Computed properties of Mo4PtNi3 (P4/mmm)

This crystal was modelled from Fe4PtNi3 (P4/mmm; itself made from NiFe by substitution) by replacing Fe by Mo.

Method
VASP relaxed the cell in PBEsol, with PBE PAW potentials (Ni, Mo_sv, Pt), a 450 eV cutoff, Gaussian smearing of 0.1 eV. That geometry also served for r2SCAN (VASP). A copy was also relaxed with the machine-learned potential PET-OMat-S.

Computing times, on virtual CPUs of a shared server
Method | k-points | One run
PBEsol (VASP) | 11×11×5 | 2 min on 4 CPUs
r2SCAN (VASP) | 11×11×5 | 5.4 min on 4 CPUs
PET-OMat-S | n/a | under 1 s on 1 CPU
One run is the wall time to compute the 8-atom cell from scratch, at fixed geometry with those k-points, plus any analysis of its bands, orbitals and charges, which differs between methods.

The density of states is a broadened average over interpolated bands, and can be 20% or more from the value at the Fermi level itself. The properties listed below are for a state with no moment on Ni.

Structure
The crystal is tetragonal (P4/mmm). Its primitive cell in JSON:
{"lattice_angstrom": [[0.0, 2.6213, -2.6213], [0.0, 2.6213, 2.6213], [7.7417, 0.0, 0.0]], "species": ["Mo", "Mo", "Mo", "Mo", "Ni", "Ni", "Ni", "Pt"], "fractional": [[0.5, 0.0, 0.2617], [0.5, 0.0, 0.7383], [0.0, 0.5, 0.2617], [0.0, 0.5, 0.7383], [0.5, 0.5, 0.5], [0.5, 0.5, 0.0], [0.0, 0.0, 0.5], [0.0, 0.0, 0.0]]}

Stability
At 0 K, PET-OMat-S finds no imaginary vibration in a supercell of 32 atoms.

Properties
Method | Formation energy (eV/atom) | Volume per atom (Å³) | Bulk modulus (GPa) | Density of states at E_F (states/eV per atom)
PBEsol | −0.090 | 13.30 | n/a | 0.89
PET-OMat-S | −0.067 | 13.72 | 227 | n/a
r2SCAN | n/a | n/a | n/a | 0.81

It has no band gap in PBEsol, and the states at the Fermi level are mainly Mo d and Ni d. The force field EAM has no result, as it relaxes the crystal to another structure.